Relaxed structures: Cd2Be2S3Se

Hydrostatic pressure was applied to Cd2Be2S3Se. The atoms and the lattice relaxed at each pressure.

Cd2Be2S3Se (Amm2), relaxed in optB86b-vdW (VASP):
{"group": "Amm2", "cell": {"a": 3.737, "b": 7.559, "c": 11.39}, "sites": [["Be", "4e", 0.5, 0.2412, 0.2472], ["Cd", "2a", 0, 0, 0.0072], ["Cd", "2a", 0, 0, 0.4998], ["S", "2b", 0.5, 0, 0.348], ["S", "4d", 0, 0.2487, 0.6506], ["Se", "2b", 0.5, 0, 0.8493]]}

Cd2Be2S3Se (Amm2), relaxed in revTPSS (VASP):
{"group": "Amm2", "cell": {"a": 3.735, "b": 7.559, "c": 11.437}, "sites": [["Be", "4e", 0.5, 0.2416, 0.2474], ["Cd", "2a", 0, 0, 0.0071], ["Cd", "2a", 0, 0, 0.4996], ["S", "2b", 0.5, 0, 0.3479], ["S", "4d", 0, 0.2485, 0.6505], ["Se", "2b", 0.5, 0, 0.8497]]}

Cd2Be2S3Se (Amm2), at 2.5 GPa, relaxed in r2SCAN (our DFT code):
{"group": "Amm2", "cell": {"a": 3.693, "b": 7.465, "c": 11.284}, "sites": [["Be", "4e", 0.5, 0.2419, 0.2473], ["Cd", "2a", 0, 0, 0.0075], ["Cd", "2a", 0, 0, 0.4994], ["S", "2b", 0.5, 0, 0.3482], ["S", "4d", 0, 0.2483, 0.6502], ["Se", "2b", 0.5, 0, 0.8499]]}

Cd2Be2S3Se (Amm2), at 2.5 GPa, relaxed in PBEsol (our DFT code):
{"group": "Amm2", "cell": {"a": 3.667, "b": 7.416, "c": 11.168}, "sites": [["Be", "4e", 0.5, 0.2416, 0.2472], ["Cd", "2a", 0, 0, 0.0077], ["Cd", "2a", 0, 0, 0.4995], ["S", "2b", 0.5, 0, 0.3483], ["S", "4d", 0, 0.2481, 0.6504], ["Se", "2b", 0.5, 0, 0.8494]]}

Cd2Be2S3Se (Amm2), at 2.5 GPa, relaxed in optB86b-vdW (VASP):
{"group": "Amm2", "cell": {"a": 3.686, "b": 7.458, "c": 11.315}, "sites": [["Be", "4e", 0.5, 0.2414, 0.2472], ["Cd", "2a", 0, 0, 0.0076], ["Cd", "2a", 0, 0, 0.4995], ["S", "2b", 0.5, 0, 0.3476], ["S", "4d", 0, 0.2481, 0.6509], ["Se", "2b", 0.5, 0, 0.8491]]}

Cd2Be2S3Se (Amm2), at 2.5 GPa, relaxed in revTPSS (VASP):
{"group": "Amm2", "cell": {"a": 3.683, "b": 7.454, "c": 11.364}, "sites": [["Be", "4e", 0.5, 0.2419, 0.2473], ["Cd", "2a", 0, 0, 0.0076], ["Cd", "2a", 0, 0, 0.4992], ["S", "2b", 0.5, 0, 0.3474], ["S", "4d", 0, 0.2479, 0.6508], ["Se", "2b", 0.5, 0, 0.8496]]}

Cd2Be2S3Se (Amm2), at 5 GPa, relaxed in r2SCAN (our DFT code):
{"group": "Amm2", "cell": {"a": 3.649, "b": 7.379, "c": 11.221}, "sites": [["Be", "4e", 0.5, 0.2421, 0.2473], ["Cd", "2a", 0, 0, 0.0078], ["Cd", "2a", 0, 0, 0.4992], ["S", "2b", 0.5, 0, 0.3478], ["S", "4d", 0, 0.2478, 0.6505], ["Se", "2b", 0.5, 0, 0.8497]]}

Cd2Be2S3Se (Amm2), at 5 GPa, relaxed in PBEsol (our DFT code):
{"group": "Amm2", "cell": {"a": 3.624, "b": 7.33, "c": 11.109}, "sites": [["Be", "4e", 0.5, 0.2418, 0.2472], ["Cd", "2a", 0, 0, 0.008], ["Cd", "2a", 0, 0, 0.4992], ["S", "2b", 0.5, 0, 0.3478], ["S", "4d", 0, 0.2475, 0.6507], ["Se", "2b", 0.5, 0, 0.8492]]}

Cd2Be2S3Se (Amm2), at 5 GPa, relaxed in optB86b-vdW (VASP):
{"group": "Amm2", "cell": {"a": 3.641, "b": 7.368, "c": 11.254}, "sites": [["Be", "4e", 0.5, 0.2416, 0.2472], ["Cd", "2a", 0, 0, 0.0079], ["Cd", "2a", 0, 0, 0.4992], ["S", "2b", 0.5, 0, 0.3472], ["S", "4d", 0, 0.2476, 0.6512], ["Se", "2b", 0.5, 0, 0.849]]}

Cd2Be2S3Se (Amm2), at 5 GPa, relaxed in revTPSS (VASP):
{"group": "Amm2", "cell": {"a": 3.636, "b": 7.36, "c": 11.308}, "sites": [["Be", "4e", 0.5, 0.2422, 0.2473], ["Cd", "2a", 0, 0, 0.008], ["Cd", "2a", 0, 0, 0.4989], ["S", "2b", 0.5, 0, 0.3469], ["S", "4d", 0, 0.2472, 0.651], ["Se", "2b", 0.5, 0, 0.8495]]}

Cd2Be2S3Se (Amm2), at 7.5 GPa, relaxed in r2SCAN (our DFT code):
{"group": "Amm2", "cell": {"a": 3.61, "b": 7.3, "c": 11.17}, "sites": [["Be", "4e", 0.5, 0.2422, 0.2473], ["Cd", "2a", 0, 0, 0.0081], ["Cd", "2a", 0, 0, 0.4989], ["S", "2b", 0.5, 0, 0.3474], ["S", "4d", 0, 0.2473, 0.6507], ["Se", "2b", 0.5, 0, 0.8496]]}

Cd2Be2S3Se (Amm2), at 7.5 GPa, relaxed in PBEsol (our DFT code):
{"group": "Amm2", "cell": {"a": 3.584, "b": 7.252, "c": 11.061}, "sites": [["Be", "4e", 0.5, 0.242, 0.2472], ["Cd", "2a", 0, 0, 0.0083], ["Cd", "2a", 0, 0, 0.499], ["S", "2b", 0.5, 0, 0.3474], ["S", "4d", 0, 0.247, 0.6509], ["Se", "2b", 0.5, 0, 0.8491]]}

Cd2Be2S3Se (Amm2), at 7.5 GPa, relaxed in optB86b-vdW (VASP):
{"group": "Amm2", "cell": {"a": 3.6, "b": 7.286, "c": 11.206}, "sites": [["Be", "4e", 0.5, 0.2418, 0.2472], ["Cd", "2a", 0, 0, 0.0082], ["Cd", "2a", 0, 0, 0.499], ["S", "2b", 0.5, 0, 0.3468], ["S", "4d", 0, 0.2471, 0.6514], ["Se", "2b", 0.5, 0, 0.8489]]}

Cd2Be2S3Se (Amm2), at 7.5 GPa, relaxed in revTPSS (VASP):
{"group": "Amm2", "cell": {"a": 3.594, "b": 7.275, "c": 11.263}, "sites": [["Be", "4e", 0.5, 0.2424, 0.2473], ["Cd", "2a", 0, 0, 0.0084], ["Cd", "2a", 0, 0, 0.4985], ["S", "2b", 0.5, 0, 0.3464], ["S", "4d", 0, 0.2466, 0.6513], ["Se", "2b", 0.5, 0, 0.8495]]}

Cd2Be2S3Se (Amm2), at 10 GPa, relaxed in r2SCAN (our DFT code):
{"group": "Amm2", "cell": {"a": 3.574, "b": 7.227, "c": 11.128}, "sites": [["Be", "4e", 0.5, 0.2424, 0.2473], ["Cd", "2a", 0, 0, 0.0084], ["Cd", "2a", 0, 0, 0.4986], ["S", "2b", 0.5, 0, 0.347], ["S", "4d", 0, 0.2468, 0.6509], ["Se", "2b", 0.5, 0, 0.8496]]}

Cd2Be2S3Se (Amm2), at 10 GPa, relaxed in PBEsol (our DFT code):
{"group": "Amm2", "cell": {"a": 3.548, "b": 7.18, "c": 11.022}, "sites": [["Be", "4e", 0.5, 0.2422, 0.2472], ["Cd", "2a", 0, 0, 0.0087], ["Cd", "2a", 0, 0, 0.4986], ["S", "2b", 0.5, 0, 0.347], ["S", "4d", 0, 0.2465, 0.6511], ["Se", "2b", 0.5, 0, 0.8491]]}

Cd2Be2S3Se (Amm2), at 10 GPa, relaxed in optB86b-vdW (VASP):
{"group": "Amm2", "cell": {"a": 3.563, "b": 7.21, "c": 11.167}, "sites": [["Be", "4e", 0.5, 0.242, 0.2471], ["Cd", "2a", 0, 0, 0.0086], ["Cd", "2a", 0, 0, 0.4986], ["S", "2b", 0.5, 0, 0.3464], ["S", "4d", 0, 0.2465, 0.6516], ["Se", "2b", 0.5, 0, 0.8489]]}

Cd2Be2S3Se (Amm2), at 10 GPa, relaxed in revTPSS (VASP):
{"group": "Amm2", "cell": {"a": 3.555, "b": 7.196, "c": 11.228}, "sites": [["Be", "4e", 0.5, 0.2427, 0.2473], ["Cd", "2a", 0, 0, 0.0088], ["Cd", "2a", 0, 0, 0.498], ["S", "2b", 0.5, 0, 0.3459], ["S", "4d", 0, 0.2458, 0.6515], ["Se", "2b", 0.5, 0, 0.8496]]}
